Relaxed structures: NbW3

In NbW3, every W atom was replaced by Mo or Re. Each began in the structure of NbW3, and the atoms and the lattice relaxed within its symmetry.

NbRe3 (Cmmm), unstable to distortion according to a learned potential, relaxed in PBEsol (VASP):
{"group": "Cmmm", "cell": {"a": 3.124, "b": 4.412, "c": 8.84}, "sites": [["Nb", "2a", 0, 0, 0], ["Re", "2d", 0, 0, 0.5], ["Re", "4l", 0, 0.5, 0.2551]]}
